Magnetic moments of GdCr4Cu3O12 (Immm)

The starting structure is that of YFe4Cu3O12 (Im-3), with Y replaced by Gd, and Fe replaced by Cr.

Method
VASP relaxed the atoms and the lattice in PBE+U, with PBE PAW potentials (O, Cr_pv, Cu, Gd), a 520 eV cutoff, Gaussian smearing of 0.05 eV, U = 3.7 eV on Cr d, U = 6 eV on Gd f and 4×4×4 k-points along the computed cell's own vectors. The spins are collinear and spin–orbit coupling is left out, so no moment has an orbital part. An atom's moment is the part within a sphere round it, so the atoms' moments needn't add up to the cell's. In a test, such moments on V to Ni lay typically 0.2 to 0.4 μB from measured ordered moments. In a test, a search of spin orders like the one below ended with antiparallel spins for three in four known antiferromagnets, and with parallel ones for seven in eight ferromagnets.

Computing times, on virtual CPUs of a shared Intel Xeon server
Method | k-points | Work | Runs | Total CPU time
PBE+U (VASP) | 4×4×4 | 1 cell of 20 atoms, relaxed | 6 | 5.7 h
A total includes any relaxation, mostly from another method's geometry, and further runs for band edges, spin states, other properties or references, whose cells and meshes can differ.

The relaxed crystal lies within 0.1 Å of the higher symmetry Im-3. In a test of crystals so near a higher symmetry, about one in twenty had stopped over 1 meV per atom short of its minimum. The PBE+U formation energy is against the pure elements, each relaxed by the same method but with no U on Cr. It includes the fitted corrections of Wang et al. (2021) that the Materials Project uses: −0.687 eV for each O and −1.999 eV for each Cr. In a test on known compounds, such values lay typically 0.05 eV per atom from measured enthalpies, and over 0.18 in one case of ten. It doesn't show whether the crystal is stable against other compounds.

Structure
The crystal is orthorhombic (Immm). Its 20-atom cell in JSON:
{"lattice_angstrom": [[-3.696, 3.7048, 3.7078], [3.696, -3.7048, 3.7078], [3.696, 3.7048, -3.7078]], "species": ["O", "O", "O", "O", "O", "O", "O", "O", "O", "O", "O", "O", "Cr", "Cr", "Cr", "Cr", "Cu", "Cu", "Cu", "Gd"], "fractional": [[0.1672, 0.8606, 0.6934], [0.8328, 0.1394, 0.3066], [0.8328, 0.5262, 0.6934], [0.1672, 0.4738, 0.3066], [0.861, 0.6928, 0.1682], [0.139, 0.3072, 0.8318], [0.5245, 0.6928, 0.8318], [0.4755, 0.3072, 0.1682], [0.692, 0.1686, 0.8605], [0.308, 0.8314, 0.1395], [0.692, 0.8314, 0.5234], [0.308, 0.1686, 0.4766], [0.0, 0.5, 0.0], [0.5, 0.5, 0.5], [0.0, 0.0, 0.5], [0.5, 0.0, 0.0], [0.5, 0.0, 0.5], [0.0, 0.5, 0.5], [0.5, 0.5, 0.0], [0.0, 0.0, 0.0]]}

Spin moments in μB, in the same order of atoms:
PBE+U: 0.01 0.01 −0.02 −0.02 0.00 0.00 0.00 0.00 0.00 0.00 0.00 0.00 2.82 2.82 −2.81 −2.81 0.00 0.00 0.00 6.84

Results
Net spin moment of the 20-atom cell: PBE+U gives 7.00 μB
Formation energy: PBE+U gives −2.022 eV/atom
Volume: PBE+U gives 10.15 Å³ per atom

In PBE+U the state given has antiparallel spins that don't cancel, and a gap at the computed k-points. Its spins started with sizes of 4 μB on Cr and 7 μB on Gd. The crystal was first relaxed from a start with parallel spins, and two other patterns of signs were then tried at that geometry. The lower lay 40 meV per atom of Cr or Gd below the first state, so it was relaxed in its turn and is the one given. The first had parallel spins, with a net moment of 19.00 μB for this cell. An order that wasn't tried may lie lower. The relaxation kept the symmetry of the atoms and their starting spins. Any distortions of under 0.02 Å were then averaged out. The crystal started in the space group Im-3 and ended in Immm. That change may belong to this one state at 0 K, and need not be seen in a sample.